Relaxed structures: Hf2ZrCN2

In Hf2ZrCN2, every Zr atom was replaced by Ti, V, Nb or Mo. Each began in the structure of Hf2ZrCN2, and the atoms and the lattice relaxed within its symmetry.

Hf2VCN2 (P-3m1), relaxed in PBE (VASP) (doubtful):
{"group": "P-3m1", "cell": {"a": 3.174, "c": 7.572}, "sites": [["C", "1b", 0, 0, 0.5], ["Hf", "2d", "1/3", "2/3", 0.6783], ["N", "2d", "1/3", "2/3", 0.1512], ["V", "1a", 0, 0, 0]]}

Hf2NbCN2 (P-3m1), unstable to distortion according to a learned potential, relaxed in PBE (VASP):
{"group": "P-3m1", "cell": {"a": 3.211, "c": 7.829}, "sites": [["C", "1b", 0, 0, 0.5], ["Hf", "2d", "1/3", "2/3", 0.67], ["N", "2d", "1/3", "2/3", 0.1632], ["Nb", "1a", 0, 0, 0]]}

Hf2MoCN2 (P-3m1), unstable to distortion according to a learned potential, relaxed in PBE (VASP):
{"group": "P-3m1", "cell": {"a": 3.204, "c": 7.711}, "sites": [["C", "1b", 0, 0, 0.5], ["Hf", "2d", "1/3", "2/3", 0.6742], ["Mo", "1a", 0, 0, 0], ["N", "2d", "1/3", "2/3", 0.162]]}

Hf2TiCN2 (P-3m1), held on the lattice of Hf2ZrCN2, relaxed in r2SCAN (VASP):
{"group": "P-3m1", "cell": {"a": 3.239, "c": 7.928}, "sites": [["C", "1b", 0, 0, 0.5], ["Hf", "2d", "1/3", "2/3", 0.6712], ["N", "2d", "1/3", "2/3", 0.158], ["Ti", "1a", 0, 0, 0]]}

Hf2TiCN2 (P-3m1), held on the lattice of Hf2ZrCN2, relaxed in PBE (VASP):
{"group": "P-3m1", "cell": {"a": 3.251, "c": 7.952}, "sites": [["C", "1b", 0, 0, 0.5], ["Hf", "2d", "1/3", "2/3", 0.6714], ["N", "2d", "1/3", "2/3", 0.1574], ["Ti", "1a", 0, 0, 0]]}
